Relaxed structures: BaZn2AsSb

Films of BaZn2AsSb with (100) faces were cut to different thicknesses. Each has the bulk's composition, and bare surfaces. Indices refer to the conventional cell of the ordered crystal (P4/nmm). The in-plane lattice was held at the bulk's, and all atoms relaxed.

BaZn2AsSb (P4/nmm), relaxed in PBEsol (VASP):
{"group": "P4/nmm", "origin": 2, "cell": {"a": 4.851, "c": 10.023}, "sites": [["As", "2b", 0.25, 0.75, 0.5], ["Ba", "2c", 0.25, 0.25, 0.736], ["Sb", "2c", 0.25, 0.25, 0.1326], ["Zn", "2a", 0.25, 0.75, 0], ["Zn", "2c", 0.25, 0.25, 0.4035]]}

BaZn2AsSb (P4/nmm), relaxed in LDA (our DFT code):
{"group": "P4/nmm", "origin": 2, "cell": {"a": 4.795, "c": 9.876}, "sites": [["As", "2b", 0.25, 0.75, 0.5], ["Ba", "2c", 0.25, 0.25, 0.7371], ["Sb", "2c", 0.25, 0.25, 0.1323], ["Zn", "2a", 0.25, 0.75, 0], ["Zn", "2c", 0.25, 0.25, 0.4032]]}

The (100) surface of BaZn2AsSb (P4/nmm), 4.8 Å film, relaxed in r2SCAN (our DFT code):
10
Lattice="4.9048 0 0 0 10.1588 0 0 0 15.4236" pbc="T T F"
As 2.452 5.07 6.314
Sb 0 1.365 6.434
Ba 0 7.252 6.501
Zn 2.452 0.237 6.808
Zn 0 4.05 6.766
Zn 0 9.922 8.615
Zn 2.452 6.109 8.658
Ba 2.452 2.906 8.923
Sb 2.452 8.793 8.989
As 0 5.088 9.109

The (100) surface of BaZn2AsSb (P4/nmm), 4.8 Å film, relaxed in PBEsol (VASP):
10
Lattice="4.8509 0 0 0 10.0231 0 0 0 15.4236" pbc="T T F"
As 2.425 5.018 6.337
Sb 0 1.346 6.393
Ba 0 7.183 6.556
Zn 0 4.001 6.733
Zn 2.425 0.208 6.812
Zn 0 9.815 8.612
Zn 2.425 6.022 8.691
Ba 2.425 2.84 8.867
Sb 2.425 8.677 9.03
As 0 5.005 9.086

The (100) surface of BaZn2AsSb (P4/nmm), 4.8 Å film, relaxed in LDA (our DFT code):
10
Lattice="4.7948 0 0 0 9.8766 0 0 0 15.4236" pbc="T T F"
Sb 0 1.324 6.418
As 2.397 4.947 6.354
Ba 0 7.093 6.565
Zn 0 3.945 6.742
Zn 2.397 0.203 6.81
Zn 0 9.674 8.613
Zn 2.397 5.932 8.681
Ba 2.397 2.784 8.858
Sb 2.397 8.552 9.005
As 0 4.929 9.07

The (100) surface of BaZn2AsSb (P4/nmm), 7.3 Å film, relaxed in r2SCAN (our DFT code):
15
Lattice="4.9048 0 0 0 10.1588 0 0 0 17.8471" pbc="T T F"
Sb 0 1.261 6.434
As 2.452 5.06 6.471
Zn 2.452 0.146 6.639
Zn 0 4.043 6.581
Ba 0 7.415 6.614
Zn 0 0.112 8.924
Ba 2.452 2.772 8.924
As 0 5.148 8.924
Zn 2.452 5.998 8.924
Sb 2.452 8.757 8.924
Zn 2.452 0.146 11.208
Ba 0 7.415 11.233
Zn 0 4.043 11.266
Sb 0 1.261 11.413
As 2.452 5.06 11.376

The (100) surface of BaZn2AsSb (P4/nmm), 7.3 Å film, relaxed in PBEsol (VASP):
15
Lattice="4.8509 0 0 0 10.0231 0 0 0 17.8471" pbc="T T F"
Sb 0 1.242 6.453
As 2.425 4.991 6.546
Zn 2.425 0.08 6.575
Zn 0 3.978 6.585
Ba 0 7.381 6.662
Zn 0 0.119 8.924
Ba 2.425 2.68 8.924
As 0 5.083 8.924
Zn 2.425 5.959 8.924
Sb 2.425 8.667 8.924
Ba 0 7.381 11.185
Zn 2.425 0.08 11.272
Zn 0 3.978 11.263
As 2.425 4.991 11.301
Sb 0 1.242 11.395

The (100) surface of BaZn2AsSb (P4/nmm), 7.3 Å film, relaxed in LDA (our DFT code):
15
Lattice="4.7948 0 0 0 9.8766 0 0 0 17.8471" pbc="T T F"
Sb 0 1.224 6.488
Zn 2.397 0.078 6.604
Zn 0 3.918 6.624
As 2.397 4.918 6.572
Ba 0 7.284 6.678
Zn 0 0.107 8.924
Ba 2.397 2.629 8.924
As 0 5.01 8.924
Zn 2.397 5.874 8.924
Sb 2.397 8.543 8.924
Zn 2.397 0.078 11.243
Zn 0 3.918 11.223
Ba 0 7.284 11.169
As 2.397 4.918 11.275
Sb 0 1.224 11.359

The (100) surface of BaZn2AsSb (P4/nmm), 9.7 Å film, relaxed in r2SCAN (our DFT code):
20
Lattice="4.9048 0 0 0 10.1588 0 0 0 20.2707" pbc="T T F"
Sb 0 1.28 6.363
As 2.452 5.068 6.42
Zn 0 4.014 6.618
Ba 0 7.398 6.629
Zn 2.452 0.241 6.715
Zn 0 0.022 8.827
Zn 2.452 6.025 8.791
Ba 2.452 2.72 8.983
As 0 5.111 9.043
Sb 2.452 8.801 8.968
As 2.452 5.048 11.227
Sb 0 1.358 11.302
Ba 0 7.439 11.288
Zn 2.452 10.137 11.444
Zn 0 4.134 11.48
Ba 2.452 2.761 13.642
Zn 0 9.918 13.555
Zn 2.452 6.145 13.653
As 0 5.091 13.851
Sb 2.452 8.879 13.908

The (100) surface of BaZn2AsSb (P4/nmm), 9.7 Å film, relaxed in PBEsol (VASP):
20
Lattice="4.8509 0 0 0 10.0231 0 0 0 20.2707" pbc="T T F"
Sb 0 1.255 6.339
As 2.425 4.997 6.519
Zn 2.425 0.137 6.638
Zn 0 3.948 6.67
Ba 0 7.352 6.703
Zn 0 0.05 8.801
Zn 2.425 5.983 8.831
Ba 2.425 2.617 8.965
Sb 2.425 8.703 9.005
As 0 5.055 9.087
As 2.425 4.968 11.184
Sb 0 1.32 11.265
Ba 0 7.406 11.306
Zn 0 4.04 11.44
Zn 2.425 9.973 11.469
Ba 2.425 2.671 13.568
Zn 2.425 6.075 13.6
Zn 0 9.887 13.633
As 0 5.026 13.752
Sb 2.425 8.768 13.932

The (100) surface of BaZn2AsSb (P4/nmm), 9.7 Å film, relaxed in LDA (our DFT code):
20
Lattice="4.7948 0 0 0 9.8766 0 0 0 20.2707" pbc="T T F"
Sb 0 1.236 6.394
As 2.397 4.923 6.567
Zn 2.397 0.125 6.662
Zn 0 3.891 6.718
Ba 0 7.262 6.734
Zn 0 0.047 8.823
Zn 2.397 5.9 8.853
Ba 2.397 2.565 8.977
Sb 2.397 8.581 9.016
As 0 4.982 9.093
As 2.397 4.894 11.178
Sb 0 1.296 11.255
Ba 0 7.311 11.294
Zn 0 3.976 11.417
Zn 2.397 9.829 11.447
Ba 2.397 2.614 13.537
Zn 2.397 5.985 13.553
Zn 0 9.751 13.609
As 0 4.954 13.703
Sb 2.397 8.64 13.876
